Relaxed structures: WMoN2

Biaxial strain was applied to WMoN2 in the (0001) plane. Positive strain is tensile. The atoms and the rest of the lattice relaxed, so that the only stress is the imposed one.

WMoN2 (P-3m1), +1% biaxial strain in the (0001) plane, relaxed in PBE (VASP):
{"group": "P-3m1", "cell": {"a": 2.887, "c": 5.709}, "sites": [["Mo", "1a", 0, 0, 0], ["N", "2d", "1/3", "2/3", 0.7481], ["W", "1b", 0, 0, 0.5]]}

WMoN2 (P-3m1), +2% biaxial strain in the (0001) plane, relaxed in PBE (VASP):
{"group": "P-3m1", "cell": {"a": 2.916, "c": 5.677}, "sites": [["Mo", "1a", 0, 0, 0], ["N", "2d", "1/3", "2/3", 0.7477], ["W", "1b", 0, 0, 0.5]]}

WMoN2 (P-3m1), +3% biaxial strain in the (0001) plane, relaxed in PBE (VASP):
{"group": "P-3m1", "cell": {"a": 2.945, "c": 5.647}, "sites": [["Mo", "1a", 0, 0, 0], ["N", "2d", "1/3", "2/3", 0.7472], ["W", "1b", 0, 0, 0.5]]}

WMoN2 (P-3m1), +3% biaxial strain in the (0001) plane, other dimensions held, relaxed in PBE (VASP):
{"group": "P-3m1", "cell": {"a": 2.945, "c": 5.745}, "sites": [["Mo", "1a", 0, 0, 0], ["N", "2d", "1/3", "2/3", 0.7469], ["W", "1b", 0, 0, 0.5]]}
